Ga4NPSbAs (I-4)

This crystal was built from In4NPAs2 (I-4; itself made from InAs by substitution) by replacing 50% of the As by Sb in an ordered pattern, then replacing In by Ga.

Our DFT code relaxed the cell in r2SCAN, with our DFT code's soft PAW datasets, plane waves to 500 eV, Gaussian smearing of 0.02 eV. A copy was also relaxed with the hybrid HSE06 (VASP) and PBEsol (our DFT code).

Computing times, on virtual CPUs of a shared AMD EPYC server
Method | k-points | One run
r2SCAN (our DFT code) | 6×6×6 | 69 s on 1 CPU
r2SCAN (VASP) | 6×6×6 | not given
PBEsol (our DFT code) | 6×6×6 | 34 s on 1 CPU
MN15-L (VASP) | 6×6×6 | not given
mBJ (VASP) | 6×6×6 | not given
HSE06 (VASP) | 3×3×3 | not given
M06-SX (VASP) | 3×3×3 | not given
One run is the wall time to compute the 8-atom cell from scratch, at fixed geometry with those k-points, plus any analysis of its bands, orbitals and charges, which differs between methods. Semilocal runs correct the energies, forces and stresses of HSE06 (VASP) and M06-SX (VASP) for a coarse k-mesh, and a single run's time leaves them out.

Spin-orbit coupling is left out of the properties listed below, though the crystal holds Sb. The formation energy's elemental references include orthorhombic P. The hardness isn't simulated, but is estimated as 0.151 times the shear modulus, by Teter's empirical rule. In tests on known covalent crystals, that was typically within 20% of the measured hardness, and at times 50% off. It leaves out the hardening of real samples by alloying, dopants and other defects. The HSE06 k-mesh is coarse, which can put its gap about 0.1 eV off.

Property | r2SCAN | HSE06 | PBEsol
Band gap (eV) | 0.94 | 1.38 | 0.59
Formation energy (eV/atom) | −0.315 | −0.303 | −0.233
Volume per atom (Å³) | 19.79 | 19.81 | 19.64
Bulk modulus (GPa) | n/a | n/a | 85
Vickers hardness estimate (GPa) | n/a | n/a | 7.4
Harmonic-mean electron mass (m_e) | 0.080 | 0.096 | 0.057

In r2SCAN the gap is direct.

At 0 K, r2SCAN finds no imaginary vibration at the zone centre.

The crystal is tetragonal (I-4). Its primitive cell in extended XYZ format, in Å:
8
Lattice="-2.7319 2.7319 5.3045 2.7319 -2.7319 5.3045 2.7319 2.7319 -5.3045" pbc="T T T"
N 0 0 5.305
P 0 2.732 2.652
Sb 0 0 0
As 2.732 0 2.652
Ga 1.137 -1.069 6.556
Ga 1.595 3.801 1.251
Ga 1.663 1.595 -1.251
Ga 1.069 1.137 4.053